Crystal record: SnGe3Si2N8 (R3m)

The starting structure is that of Ge3N4 (Fd-3m), with 1/3 of the Ge replaced by Si and 1/6 of the Ge replaced by Sn in one ordered arrangement.

Our DFT code relaxed the cell in PBEsol, with our DFT code's soft PAW datasets, plane waves to 420 eV, Gaussian smearing of 0.1 eV. That geometry also served for the hybrid HSE06 (our DFT code) and r2SCAN (VASP). A copy was also relaxed with the machine-learned potential SevenNet-0.

Computing times, on virtual CPUs of a shared Intel Xeon (Granite Rapids) server
Method | k-points | One run
PBEsol (our DFT code) | 7×7×7 | 2.3 min on 1 CPU
r2SCAN (VASP) | 7×7×7 | not given
HSE06 (our DFT code) | 4×4×4 | 3.1 min on 2 CPUs
SevenNet-0 | n/a | under 1 s on 1 CPU
One run is the wall time to compute the 14-atom cell from scratch, at fixed geometry with those k-points, plus any analysis of its bands, orbitals and charges, which differs between methods.

Band gap (eV): PBEsol gives 2.03, HSE06 gives 3.30, r2SCAN gives 2.56
Formation energy (eV/atom): PBEsol gives −0.323, SevenNet-0 gives −0.198
Volume per atom (Å³): PBEsol gives 9.94, SevenNet-0 gives 10.28
Bulk modulus (GPa): SevenNet-0 gives 233
Harmonic-mean electron mass (m_e): PBEsol gives 0.442
Harmonic-mean hole mass (m_e): PBEsol gives 0.70

In PBEsol the gap is direct; the valence edge is mainly N p. In VASP, PBEsol gives a formation energy of −0.366 eV/atom.

At 0 K, SevenNet-0 finds no imaginary vibration at the zone centre.

data_SnGe3Si2N8
_symmetry_space_group_name_H-M 'R3m'
_symmetry_Int_Tables_number 160
_cell_length_a 5.824
_cell_length_b 5.824
_cell_length_c 14.217
_cell_angle_alpha 90
_cell_angle_beta 90
_cell_angle_gamma 120
loop_
_atom_site_label
_atom_site_fract_x
_atom_site_fract_y
_atom_site_fract_z
N1 0.3773 0.1887 0.2926
N2 0 0 0.6296
N3 0.5079 0.0158 0.127
N4 0 0 0.1099
Si1 0 0 0.8766
Si2 0 0 0.5014
Ge1 0.3316 0.1658 0.0413
Sn1 0 0 0.2496

Sn has 4 N at 1.99 to 2.00 Å; Ge has 6 N at 1.94 to 2.05 Å.